Relaxed structures: WMo3Ru12

A uniaxial stress strained WMo3Ru12 along [001]. Positive strain is tensile. Indices refer to the conventional cell of the ordered crystal (Pmm2). On the hexagonal axes of the simpler crystal in which Mo and W aren't told apart, [001] is of the type <10-10>. The atoms and the rest of the lattice relaxed, so that the only stress is the imposed one.

WMo3Ru12 (Pmm2), -1% uniaxial strain along [001], relaxed in PBEsol (VASP):
{"group": "Pmm2", "cell": {"a": 4.322, "b": 5.459, "c": 9.32}, "sites": [["Mo", "1a", 0, 0, 0.1654], ["Mo", "1b", 0, 0.5, 0.6661], ["Mo", "1c", 0.5, 0, 0.8343], ["Ru", "1a", 0, 0, 0.6661], ["Ru", "1b", 0, 0.5, 0.1655], ["Ru", "1c", 0.5, 0, 0.3336], ["Ru", "1d", 0.5, 0.5, 0.8341], ["Ru", "2g", 0, 0.2478, 0.4163], ["Ru", "2g", 0, 0.2512, 0.9159], ["Ru", "2h", 0.5, 0.2488, 0.5843], ["Ru", "2h", 0.5, 0.251, 0.0838], ["W", "1d", 0.5, 0.5, 0.3343]]}

WMo3Ru12 (Pmm2), -2% uniaxial strain along [001], relaxed in PBEsol (VASP):
{"group": "Pmm2", "cell": {"a": 4.33, "b": 5.481, "c": 9.226}, "sites": [["Mo", "1a", 0, 0, 0.1648], ["Mo", "1b", 0, 0.5, 0.6654], ["Mo", "1c", 0.5, 0, 0.835], ["Ru", "1a", 0, 0, 0.6656], ["Ru", "1b", 0, 0.5, 0.165], ["Ru", "1c", 0.5, 0, 0.3342], ["Ru", "1d", 0.5, 0.5, 0.8346], ["Ru", "2g", 0, 0.2474, 0.4157], ["Ru", "2g", 0, 0.2516, 0.9153], ["Ru", "2h", 0.5, 0.2484, 0.585], ["Ru", "2h", 0.5, 0.2513, 0.0844], ["W", "1d", 0.5, 0.5, 0.335]]}

WMo3Ru12 (Pmm2), -3% uniaxial strain along [001], relaxed in PBEsol (VASP):
{"group": "Pmm2", "cell": {"a": 4.337, "b": 5.504, "c": 9.132}, "sites": [["Mo", "1a", 0, 0, 0.164], ["Mo", "1b", 0, 0.5, 0.6646], ["Mo", "1c", 0.5, 0, 0.8357], ["Ru", "1a", 0, 0, 0.6651], ["Ru", "1b", 0, 0.5, 0.1645], ["Ru", "1c", 0.5, 0, 0.3347], ["Ru", "1d", 0.5, 0.5, 0.835], ["Ru", "2g", 0, 0.2469, 0.415], ["Ru", "2g", 0, 0.2521, 0.9146], ["Ru", "2h", 0.5, 0.2478, 0.5856], ["Ru", "2h", 0.5, 0.2518, 0.0851], ["W", "1d", 0.5, 0.5, 0.3359]]}

WMo3Ru12 (Pmm2), -3% uniaxial strain along [001], other dimensions held, relaxed in PBEsol (VASP):
{"group": "Pmm2", "cell": {"a": 4.314, "b": 5.439, "c": 9.132}, "sites": [["Mo", "1a", 0, 0, 0.1646], ["Mo", "1b", 0, 0.5, 0.6652], ["Mo", "1c", 0.5, 0, 0.8351], ["Ru", "1a", 0, 0, 0.6654], ["Ru", "1b", 0, 0.5, 0.1647], ["Ru", "1c", 0.5, 0, 0.3344], ["Ru", "1d", 0.5, 0.5, 0.8348], ["Ru", "2g", 0, 0.2473, 0.4156], ["Ru", "2g", 0, 0.2516, 0.9151], ["Ru", "2h", 0.5, 0.2483, 0.5851], ["Ru", "2h", 0.5, 0.2513, 0.0845], ["W", "1d", 0.5, 0.5, 0.3352]]}
